Relaxed structures: Sn4SSe3

In Sn4SSe3, every Sn atom was replaced by Mg, Ge, Cd or Hg. Each began in the structure of Sn4SSe3, and the atoms and the lattice relaxed within its symmetry.

Sn4SSe3 (Pmmm), relaxed in PBEsol:
{"group": "Pmmm", "cell": {"a": 4.169, "b": 5.903, "c": 8.338}, "sites": [["S", "1e", 0, 0.5, 0], ["Se", "1g", 0, 0.5, 0.5], ["Se", "2s", 0.5, 0, 0.2494], ["Sn", "1a", 0, 0, 0], ["Sn", "1c", 0, 0, 0.5], ["Sn", "2t", 0.5, 0.5, 0.2416]]}

Mg4SSe3 (Pmmm), relaxed in PBEsol:
{"group": "Pmmm", "cell": {"a": 3.804, "b": 5.387, "c": 7.619}, "sites": [["Mg", "1a", 0, 0, 0], ["Mg", "1c", 0, 0, 0.5], ["Mg", "2t", 0.5, 0.5, 0.2391], ["S", "1e", 0, 0.5, 0], ["Se", "1g", 0, 0.5, 0.5], ["Se", "2s", 0.5, 0, 0.2475]]}

Mg4SSe3 (Pmmm), relaxed in r2SCAN:
{"group": "Pmmm", "cell": {"a": 3.82, "b": 5.41, "c": 7.65}, "sites": [["Mg", "1a", 0, 0, 0], ["Mg", "1c", 0, 0, 0.5], ["Mg", "2t", 0.5, 0.5, 0.2395], ["S", "1e", 0, 0.5, 0], ["Se", "1g", 0, 0.5, 0.5], ["Se", "2s", 0.5, 0, 0.2473]]}

Mg4SSe3 (Pmmm), relaxed in HSE06:
{"group": "Pmmm", "cell": {"a": 3.815, "b": 5.402, "c": 7.64}, "sites": [["Mg", "1a", 0, 0, 0], ["Mg", "1c", 0, 0, 0.5], ["Mg", "2t", 0.5, 0.5, 0.2391], ["S", "1e", 0, 0.5, 0], ["Se", "1g", 0, 0.5, 0.5], ["Se", "2s", 0.5, 0, 0.2473]]}

Ge4SSe3 (Pmmm), unstable to distortion according to a learned potential, relaxed in HSE06:
{"group": "Pmmm", "cell": {"a": 3.933, "b": 5.568, "c": 7.872}, "sites": [["Ge", "1a", 0, 0, 0], ["Ge", "1c", 0, 0, 0.5], ["Ge", "2t", 0.5, 0.5, 0.2415], ["S", "1e", 0, 0.5, 0], ["Se", "1g", 0, 0.5, 0.5], ["Se", "2s", 0.5, 0, 0.2491]]}

Cd4SSe3 (Pmmm), relaxed in PBEsol:
{"group": "Pmmm", "cell": {"a": 3.933, "b": 5.58, "c": 7.883}, "sites": [["Cd", "1a", 0, 0, 0], ["Cd", "1c", 0, 0, 0.5], ["Cd", "2t", 0.5, 0.5, 0.2396], ["S", "1e", 0, 0.5, 0], ["Se", "1g", 0, 0.5, 0.5], ["Se", "2s", 0.5, 0, 0.2474]]}

Cd4SSe3 (Pmmm), relaxed in HSE06:
{"group": "Pmmm", "cell": {"a": 3.978, "b": 5.632, "c": 7.966}, "sites": [["Cd", "1a", 0, 0, 0], ["Cd", "1c", 0, 0, 0.5], ["Cd", "2t", 0.5, 0.5, 0.24], ["S", "1e", 0, 0.5, 0], ["Se", "1g", 0, 0.5, 0.5], ["Se", "2s", 0.5, 0, 0.2472]]}

Hg4SSe3 (Pmmm), unstable to distortion according to a learned potential, relaxed in r2SCAN:
{"group": "Pmmm", "cell": {"a": 3.985, "b": 5.773, "c": 7.992}, "sites": [["Hg", "1a", 0, 0, 0], ["Hg", "1c", 0, 0, 0.5], ["Hg", "2t", 0.5, 0.5, 0.2402], ["S", "1e", 0, 0.5, 0], ["Se", "1g", 0, 0.5, 0.5], ["Se", "2s", 0.5, 0, 0.2461]]}

Hg4SSe3 (Pmmm), unstable to distortion according to a learned potential, relaxed in HSE06:
{"group": "Pmmm", "cell": {"a": 3.965, "b": 5.797, "c": 7.967}, "sites": [["Hg", "1a", 0, 0, 0], ["Hg", "1c", 0, 0, 0.5], ["Hg", "2t", 0.5, 0.5, 0.2398], ["S", "1e", 0, 0.5, 0], ["Se", "1g", 0, 0.5, 0.5], ["Se", "2s", 0.5, 0, 0.246]]}

Cd4SSe3 (Pmmm), held on the lattice of Sn4SSe3, relaxed in PBEsol:
{"group": "Pmmm", "cell": {"a": 4.157, "b": 5.913, "c": 8.316}, "sites": [["Cd", "1a", 0, 0, 0], ["Cd", "1c", 0, 0, 0.5], ["Cd", "2t", 0.5, 0.5, 0.2379], ["S", "1e", 0, 0.5, 0], ["Se", "1g", 0, 0.5, 0.5], ["Se", "2s", 0.5, 0, 0.2456]]}

Cd4SSe3 (Pmmm), held on the lattice of Sn4SSe3, relaxed in r2SCAN:
{"group": "Pmmm", "cell": {"a": 4.206, "b": 5.981, "c": 8.416}, "sites": [["Cd", "1a", 0, 0, 0], ["Cd", "1c", 0, 0, 0.5], ["Cd", "2t", 0.5, 0.5, 0.2386], ["S", "1e", 0, 0.5, 0], ["Se", "1g", 0, 0.5, 0.5], ["Se", "2s", 0.5, 0, 0.2455]]}

Cd4SSe3 (Pmmm), held on the lattice of Sn4SSe3, relaxed in HSE06:
{"group": "Pmmm", "cell": {"a": 4.202, "b": 5.978, "c": 8.411}, "sites": [["Cd", "1a", 0, 0, 0], ["Cd", "1c", 0, 0, 0.5], ["Cd", "2t", 0.5, 0.5, 0.2385], ["S", "1e", 0, 0.5, 0], ["Se", "1g", 0, 0.5, 0.5], ["Se", "2s", 0.5, 0, 0.2453]]}
